Relaxed structures: MgCd2Sn2O5

In MgCd2Sn2O5, every Cd atom was replaced by Mn or Ge. Each began in the structure of MgCd2Sn2O5, and the atoms and the lattice relaxed within its symmetry.

MgGe2Sn2O5 (Cm), held on the lattice of MgCd2Sn2O5, relaxed in PBEsol:
{"group": "Cm", "cell": {"a": 12.312, "b": 3.413, "c": 9.171, "beta": 126.61}, "sites": [["Ge", "2a", 0.138, 0, 0.7402], ["Ge", "2a", 0.2788, 0.5, 0.2419], ["Mg", "2a", 0.0604, 0.5, 0.3921], ["O", "2a", 0.1345, 0, 0.5323], ["O", "2a", 0.2435, 0.5, 0.4192], ["O", "2a", 0.2453, 0.5, 0.8245], ["O", "2a", 0.3864, 0, 0.3795], ["O", "2a", 0.4514, 0, 0.126], ["Sn", "2a", 0.3513, 0, 0.5985], ["Sn", "2a", 0.4603, 0.5, 0.9957]]}
